Relaxed structures: Ba2SnTiO6

A uniaxial stress strained Ba2SnTiO6 along [110]. Positive strain is tensile. The atoms and the rest of the lattice relaxed, so that the only stress is the imposed one.

Ba2SnTiO6 (Fm-3m), -1% uniaxial strain along [110], relaxed in PBEsol (VASP):
{"group": "Immm", "cell": {"a": 5.682, "b": 5.751, "c": 8.139}, "sites": [["Ba", "4j", 0, 0.5, 0.2501], ["O", "4i", 0, 0, 0.2436], ["O", "8n", 0.2438, 0.2432, 0], ["Sn", "2c", 0, 0, 0.5], ["Ti", "2a", 0, 0, 0]]}

Ba2SnTiO6 (Fm-3m), -2% uniaxial strain along [110], relaxed in PBEsol (VASP):
{"group": "Immm", "cell": {"a": 5.625, "b": 5.764, "c": 8.162}, "sites": [["Ba", "4j", 0, 0.5, 0.2503], ["O", "4i", 0, 0, 0.2437], ["O", "8n", 0.244, 0.2428, 0], ["Sn", "2c", 0, 0, 0.5], ["Ti", "2a", 0, 0, 0]]}

Ba2SnTiO6 (Fm-3m), -3% uniaxial strain along [110], relaxed in PBEsol (VASP):
{"group": "Immm", "cell": {"a": 5.567, "b": 5.777, "c": 8.186}, "sites": [["Ba", "4j", 0, 0.5, 0.2496], ["O", "4i", 0, 0, 0.2562], ["O", "8n", 0.2443, 0.2425, 0.5], ["Sn", "2a", 0, 0, 0], ["Ti", "2c", 0, 0, 0.5]]}

Ba2SnTiO6 (Fm-3m), -3% uniaxial strain along [110], other dimensions held, relaxed in PBEsol (VASP):
{"group": "Immm", "cell": {"a": 5.567, "b": 5.739, "c": 8.117}, "sites": [["Ba", "4j", 0, 0.5, 0.2497], ["O", "4i", 0, 0, 0.2563], ["O", "8n", 0.2442, 0.2428, 0.5], ["Sn", "2a", 0, 0, 0], ["Ti", "2c", 0, 0, 0.5]]}
